CoPdSi (P4/nmm)

This crystal was derived from Pt2Si (I4/mmm) by making a 1 + 1 superlattice of Pt and Pd (001) planes, then replacing Pt by Co.

How was it computed?
VASP relaxed the cell in r2SCAN, with PBE PAW potentials (Si, Co, Pd), a 500 eV cutoff, Gaussian smearing of 0.1 eV. That geometry also served for the hybrid HSE06 (VASP) and RPA@r2SCAN (VASP). A copy was also relaxed with PBEsol (VASP).

Computing times, on virtual CPUs of a shared Intel Xeon server
Method | k-points | One run
r2SCAN (VASP) | 10×10×7 | not given
r2SCAN (GPAW) | 10×10×7 | 4.5 min on 4 CPUs
PBEsol (VASP) | 10×10×7 | not given
MS-B86bl (VASP) | 10×10×7 | not given
HSE06 (VASP) | 8×8×6 | not given
RPA@r2SCAN (VASP) | n/a | not given
PBEsol+DMFT (w2dynamics) | 12×12×8 | not given
One run is the wall time to compute the 6-atom cell from scratch, at fixed geometry with those k-points, plus any analysis of its bands, orbitals and charges, which differs between methods. HSE06 (VASP) takes its exact exchange from every second k-point along each axis. The RPA's time for a cell covers about twenty starts of its program, on the primitive cell and several k-meshes, which count as one run. DMFT's k-points and times are for primitive cells, which can have fewer atoms, and one run covers its bands and all the iterations of its loop.

The properties listed below are for a state with no moment on Co. The RPA's numerical error is about 5 meV per atom in a crystal with a clear gap and 15 in one without, or at times three times that, so it doesn't resolve smaller differences. Its formation energies count from magnetic elements whose own energies can be 0.1 to 0.2 eV per atom off. HSE06 tends to make a metal's bands too wide and its moments too large, so a GGA is often nearer to measurement. The density of states is a broadened average over interpolated bands, and can be 20% or more from the value at the Fermi level itself.

What does the calculation predict?
Formation energy (eV/atom): r2SCAN gives −0.388, PBEsol gives −0.495, RPA@r2SCAN gives −0.316
Volume per atom (Å³): r2SCAN gives 13.50, PBEsol gives 13.34
Density of states at E_F (states/eV per atom): r2SCAN gives 0.47, HSE06 gives 0.28, PBEsol gives 0.51

It has no band gap in r2SCAN, and the states at the Fermi level are mainly Co d. It has none in HSE06 either. Dynamical mean-field theory (PBEsol+DMFT in w2dynamics; U = 7.3 eV and J = 0.88 eV on Co d; U = 5.1 eV and J = 0.7 eV on Pd d) describes the paramagnet at 600 K. Such results depend on U and J. The paramagnet is a Fermi liquid. It has a mass enhancement of 1.3 and no large unscreened d moment.

What is known of its stability?
At 0 K, the machine-learned potential MACE-MPA-0 finds no imaginary vibration in a supercell of 48 atoms.

Where are the atoms?
The crystal is tetragonal (P4/nmm). Its primitive cell in POSCAR format:
CoPdSi
1.0
0 -3.8631 0
-3.8631 0 0
0 0 -5.4289
Si Pd Co
2 2 2
Direct
0 0 0.0364
0.5 0.5 0.4636
0.5 0 0.75
0 0.5 0.75
0 0.5 0.25
0.5 0 0.25